Relaxed structures: Ti3Mo2Al

One point defect at a time was put into Ti3Mo2Al: Al-on-Mo antisite; Ti-on-Mo antisite; N interstitial. The perfect cell has 24 atoms. Its lattice was held, and the atoms relaxed.

Ti3Mo2Al (P4/mmm), relaxed in r2SCAN+rVV10:
{"group": "P4/mmm", "cell": {"a": 3.22, "c": 9.187}, "sites": [["Al", "1d", 0.5, 0.5, 0.5], ["Mo", "2h", 0.5, 0.5, 0.1727], ["Ti", "1a", 0, 0, 0], ["Ti", "2g", 0, 0, 0.3215]]}

A neutral Al-on-Mo antisite in Ti3Mo2Al (P4/mmm), 24-atom cell, relaxed in r2SCAN:
{"group": "I4mm", "cell": {"a": 6.456, "c": 18.427}, "sites": [["Al", "2a", 0, 0, 0.0011], ["Al", "2a", 0, 0, 0.3298], ["Al", "2a", 0, 0, 0.5023], ["Al", "4b", 0, 0.5, 0.4999], ["Mo", "2a", 0, 0, 0.1657], ["Mo", "2a", 0, 0, 0.6637], ["Mo", "2a", 0, 0, 0.8357], ["Mo", "4b", 0, 0.5, 0.163], ["Mo", "4b", 0, 0.5, 0.338], ["Ti", "8c", 0.2436, 0.2436, 0.7483], ["Ti", "8c", 0.2447, 0.2447, 0.9126], ["Ti", "8c", 0.2481, 0.2481, 0.089]]}

A neutral Al-on-Mo antisite in Ti3Mo2Al (P4/mmm), 24-atom cell, relaxed in PBEsol:
{"group": "I4mm", "cell": {"a": 6.404, "c": 18.271}, "sites": [["Al", "2a", 0, 0, 0.0013], ["Al", "2a", 0, 0, 0.3301], ["Al", "2a", 0, 0, 0.5019], ["Al", "4b", 0, 0.5, 0.4999], ["Mo", "2a", 0, 0, 0.1662], ["Mo", "2a", 0, 0, 0.6633], ["Mo", "2a", 0, 0, 0.8353], ["Mo", "4b", 0, 0.5, 0.1635], ["Mo", "4b", 0, 0.5, 0.3376], ["Ti", "8c", 0.2437, 0.2437, 0.7484], ["Ti", "8c", 0.2444, 0.2444, 0.9126], ["Ti", "8c", 0.2482, 0.2482, 0.089]]}

A neutral Al-on-Mo antisite in Ti3Mo2Al (P4/mmm), 24-atom cell, relaxed in r2SCAN+rVV10:
{"group": "I4mm", "cell": {"a": 6.441, "c": 18.374}, "sites": [["Al", "2a", 0, 0, 0.0011], ["Al", "2a", 0, 0, 0.3299], ["Al", "2a", 0, 0, 0.5022], ["Al", "4b", 0, 0.5, 0.5], ["Mo", "2a", 0, 0, 0.1657], ["Mo", "2a", 0, 0, 0.664], ["Mo", "2a", 0, 0, 0.8353], ["Mo", "4b", 0, 0.5, 0.163], ["Mo", "4b", 0, 0.5, 0.338], ["Ti", "8c", 0.2438, 0.2438, 0.7484], ["Ti", "8c", 0.2447, 0.2447, 0.9127], ["Ti", "8c", 0.248, 0.248, 0.0889]]}

A neutral Ti-on-Mo antisite in Ti3Mo2Al (P4/mmm), 24-atom cell, relaxed in r2SCAN:
{"group": "I4mm", "cell": {"a": 6.456, "c": 18.427}, "sites": [["Al", "2a", 0, 0, 0.0002], ["Al", "2a", 0, 0, 0.501], ["Al", "4b", 0, 0.5, 0.0003], ["Mo", "2a", 0, 0, 0.173], ["Mo", "2a", 0, 0, 0.6619], ["Mo", "2a", 0, 0, 0.8372], ["Mo", "4b", 0, 0.5, 0.162], ["Mo", "4b", 0, 0.5, 0.339], ["Ti", "2a", 0, 0, 0.3241], ["Ti", "8c", 0.2412, 0.2412, 0.7488], ["Ti", "8c", 0.2465, 0.2465, 0.9122], ["Ti", "8c", 0.2493, 0.2493, 0.089]]}

A neutral Ti-on-Mo antisite in Ti3Mo2Al (P4/mmm), 24-atom cell, relaxed in PBEsol:
{"group": "I4mm", "cell": {"a": 6.404, "c": 18.271}, "sites": [["Al", "2a", 0, 0, 0.0003], ["Al", "2a", 0, 0, 0.5008], ["Al", "4b", 0, 0.5, 0.0002], ["Mo", "2a", 0, 0, 0.1726], ["Mo", "2a", 0, 0, 0.662], ["Mo", "2a", 0, 0, 0.8371], ["Mo", "4b", 0, 0.5, 0.1628], ["Mo", "4b", 0, 0.5, 0.3384], ["Ti", "2a", 0, 0, 0.3243], ["Ti", "8c", 0.2416, 0.2416, 0.749], ["Ti", "8c", 0.2467, 0.2467, 0.912], ["Ti", "8c", 0.2493, 0.2493, 0.089]]}

A neutral Ti-on-Mo antisite in Ti3Mo2Al (P4/mmm), 24-atom cell, relaxed in r2SCAN+rVV10:
{"group": "I4mm", "cell": {"a": 6.441, "c": 18.374}, "sites": [["Al", "2a", 0, 0, 0.0003], ["Al", "2a", 0, 0, 0.501], ["Al", "4b", 0, 0.5, 0.0003], ["Mo", "2a", 0, 0, 0.1729], ["Mo", "2a", 0, 0, 0.6621], ["Mo", "2a", 0, 0, 0.8369], ["Mo", "4b", 0, 0.5, 0.1621], ["Mo", "4b", 0, 0.5, 0.339], ["Ti", "2a", 0, 0, 0.3241], ["Ti", "8c", 0.2413, 0.2413, 0.7488], ["Ti", "8c", 0.2467, 0.2467, 0.9123], ["Ti", "8c", 0.2493, 0.2493, 0.0888]]}

A neutral N interstitial in Ti3Mo2Al (P4/mmm), 24-atom cell, relaxed in r2SCAN:
{"group": "Imm2", "cell": {"a": 6.456, "b": 6.456, "c": 18.427}, "sites": [["Al", "4c", 0.234, 0.5, 0.2605], ["Al", "4c", 0.244, 0.5, 0.7615], ["Mo", "4c", 0.2007, 0.5, 0.5938], ["Mo", "4c", 0.2461, 0.5, 0.9221], ["Mo", "4c", 0.247, 0.5, 0.4233], ["Mo", "4c", 0.2496, 0.5, 0.0985], ["N", "2a", 0, 0, 0.0934], ["Ti", "4d", 0, 0.2316, 0.6775], ["Ti", "4d", 0, 0.2359, 0.506], ["Ti", "4d", 0, 0.2432, 0.849], ["Ti", "4d", 0, 0.2444, 0.1699], ["Ti", "4d", 0, 0.2445, 0.0112], ["Ti", "4d", 0, 0.2455, 0.348]]}

A neutral N interstitial in Ti3Mo2Al (P4/mmm), 24-atom cell, relaxed in PBEsol:
{"group": "Imm2", "cell": {"a": 6.404, "b": 6.404, "c": 18.271}, "sites": [["Al", "4c", 0.2343, 0.5, 0.2607], ["Al", "4c", 0.2449, 0.5, 0.7611], ["Mo", "4c", 0.201, 0.5, 0.5937], ["Mo", "4c", 0.2466, 0.5, 0.9226], ["Mo", "4c", 0.2474, 0.5, 0.4235], ["Mo", "4c", 0.2499, 0.5, 0.098], ["N", "2a", 0, 0, 0.093], ["Ti", "4d", 0, 0.2319, 0.6777], ["Ti", "4d", 0, 0.2358, 0.5061], ["Ti", "4d", 0, 0.2438, 0.8489], ["Ti", "4d", 0, 0.2444, 0.17], ["Ti", "4d", 0, 0.2444, 0.0111], ["Ti", "4d", 0, 0.2458, 0.348]]}

A neutral N interstitial in Ti3Mo2Al (P4/mmm), 24-atom cell, relaxed in r2SCAN+rVV10:
{"group": "Imm2", "cell": {"a": 6.441, "b": 6.441, "c": 18.374}, "sites": [["Al", "4c", 0.2339, 0.5, 0.2606], ["Al", "4c", 0.2439, 0.5, 0.7614], ["Mo", "4c", 0.2005, 0.5, 0.5938], ["Mo", "4c", 0.2461, 0.5, 0.9221], ["Mo", "4c", 0.2471, 0.5, 0.4234], ["Mo", "4c", 0.2496, 0.5, 0.0983], ["N", "2a", 0, 0, 0.0934], ["Ti", "4d", 0, 0.2315, 0.6777], ["Ti", "4d", 0, 0.2355, 0.506], ["Ti", "4d", 0, 0.2431, 0.8489], ["Ti", "4d", 0, 0.2444, 0.1701], ["Ti", "4d", 0, 0.2447, 0.0112], ["Ti", "4d", 0, 0.2455, 0.3479]]}
